Relaxed structures: La6Zn4AlGa

In La6Zn4AlGa, every Ga atom was replaced by Si, In or Sn. Each began in the structure of La6Zn4AlGa, and the atoms and the lattice relaxed within its symmetry.

La6Zn4AlSi (I4/mmm), relaxed in PBEsol:
{"group": "I4/mmm", "cell": {"a": 5.145, "c": 22.748}, "sites": [["Al", "2b", 0, 0, 0.5], ["La", "4d", 0, 0.5, 0.25], ["La", "8g", 0, 0.5, 0.0833], ["Si", "2a", 0, 0, 0], ["Zn", "4e", 0, 0, 0.1704], ["Zn", "4e", 0, 0, 0.332]]}

La6Zn4AlSi (I4/mmm), relaxed in r2SCAN+SOC:
{"group": "I4/mmm", "cell": {"a": 5.243, "c": 23.125}, "sites": [["Al", "2b", 0, 0, 0.5], ["La", "4d", 0, 0.5, 0.25], ["La", "8g", 0, 0.5, 0.0833], ["Si", "2a", 0, 0, 0], ["Zn", "4e", 0, 0, 0.1715], ["Zn", "4e", 0, 0, 0.3311]]}

La6Zn4AlIn (I4/mmm), relaxed in PBEsol:
{"group": "I4/mmm", "cell": {"a": 5.225, "c": 22.881}, "sites": [["Al", "2b", 0, 0, 0.5], ["In", "2a", 0, 0, 0], ["La", "4d", 0, 0.5, 0.25], ["La", "8g", 0, 0.5, 0.0895], ["Zn", "4e", 0, 0, 0.1701], ["Zn", "4e", 0, 0, 0.3299]]}

La6Zn4AlIn (I4/mmm), relaxed in r2SCAN+SOC:
{"group": "I4/mmm", "cell": {"a": 5.317, "c": 23.282}, "sites": [["Al", "2b", 0, 0, 0.5], ["In", "2a", 0, 0, 0], ["La", "4d", 0, 0.5, 0.25], ["La", "8g", 0, 0.5, 0.0893], ["Zn", "4e", 0, 0, 0.1705], ["Zn", "4e", 0, 0, 0.3295]]}

La6Zn4AlSn (I4/mmm), relaxed in PBEsol:
{"group": "I4/mmm", "cell": {"a": 5.18, "c": 23.277}, "sites": [["Al", "2b", 0, 0, 0.5], ["La", "4d", 0, 0.5, 0.25], ["La", "8g", 0, 0.5, 0.0892], ["Sn", "2a", 0, 0, 0], ["Zn", "4e", 0, 0, 0.173], ["Zn", "4e", 0, 0, 0.3283]]}

La6Zn4AlSn (I4/mmm), relaxed in r2SCAN+SOC:
{"group": "I4/mmm", "cell": {"a": 5.279, "c": 23.618}, "sites": [["Al", "2b", 0, 0, 0.5], ["La", "4d", 0, 0.5, 0.25], ["La", "8g", 0, 0.5, 0.0889], ["Sn", "2a", 0, 0, 0], ["Zn", "4e", 0, 0, 0.1738], ["Zn", "4e", 0, 0, 0.3276]]}
